Relaxed structures: YSc2N3

In YSc2N3, every Y atom was replaced by Al, In or La. Each began in the structure of YSc2N3, and the atoms and the lattice relaxed within its symmetry.

LaSc2N3 (P-3m1), relaxed in PBEsol:
{"group": "P-3m1", "cell": {"a": 3.321, "c": 8.299}, "sites": [["La", "1a", 0, 0, 0], ["N", "1b", 0, 0, 0.5], ["N", "2d", "1/3", "2/3", 0.8028], ["Sc", "2d", "1/3", "2/3", 0.3486]]}

LaSc2N3 (P-3m1), held on the lattice of YSc2N3, relaxed in PBEsol:
{"group": "P-3m1", "cell": {"a": 3.254, "c": 7.969}, "sites": [["La", "1a", 0, 0, 0], ["N", "1b", 0, 0, 0.5], ["N", "2d", "1/3", "2/3", 0.7998], ["Sc", "2d", "1/3", "2/3", 0.3498]]}
